Relaxed structures: SrAgNiAs2

Films of SrAgNiAs2 with (100) faces were cut to different thicknesses. Each has the bulk's composition, and bare surfaces. The in-plane lattice was held at the bulk's, and all atoms relaxed.

The (100) surface of SrAgNiAs2 (I-4m2), 4.3 Å film, relaxed in PBEsol:
10
Lattice="4.2545 0 0 0 10.5741 0 0 0 15.1272" pbc="T T F"
Ag 0 8.127 5.932
As 2.127 9.505 6.051
Sr 2.127 4.822 6.764
As 2.127 1.535 6.971
Ni 0 2.447 7.553
Ni 2.127 7.734 7.575
As 0 6.822 8.156
Sr 0 10.109 8.363
As 0 4.218 9.076
Ag 2.127 2.84 9.195

The (100) surface of SrAgNiAs2 (I-4m2), 6.4 Å film, relaxed in PBEsol:
15
Lattice="4.2545 0 0 0 10.5741 0 0 0 17.2545" pbc="T T F"
As 2.127 1.426 6.228
Ag 0 8.101 6.372
As 2.127 9.429 6.545
Sr 2.127 5.173 6.682
Ni 0 2.361 6.833
Ag 2.127 2.331 8.627
As 0 3.897 8.627
As 0 6.828 8.627
Ni 2.127 8.067 8.627
Sr 0 10.489 8.627
Ni 0 2.361 10.421
Sr 2.127 5.173 10.572
As 2.127 9.429 10.71
Ag 0 8.101 10.882
As 2.127 1.426 11.027

The (100) surface of SrAgNiAs2 (I-4m2), 8.5 Å film, relaxed in PBEsol:
20
Lattice="4.2545 0 0 0 10.5741 0 0 0 19.3817" pbc="T T F"
Ag 0 8.259 5.91
As 2.127 1.46 6.384
Sr 2.127 5.104 6.636
As 2.127 9.34 6.634
Ni 0 2.369 6.976
As 0 6.856 8.157
As 0 3.959 8.637
Ni 2.127 7.952 8.668
Sr 0 10.461 8.656
Ag 2.127 2.398 8.794
Ag 0 7.685 10.587
Ni 0 2.665 10.714
Sr 2.127 5.174 10.726
As 2.127 9.246 10.745
As 2.127 1.569 11.224
Ni 2.127 7.656 12.406
As 0 4.053 12.748
Sr 0 10.391 12.745
As 0 6.747 12.998
Ag 2.127 2.972 13.471
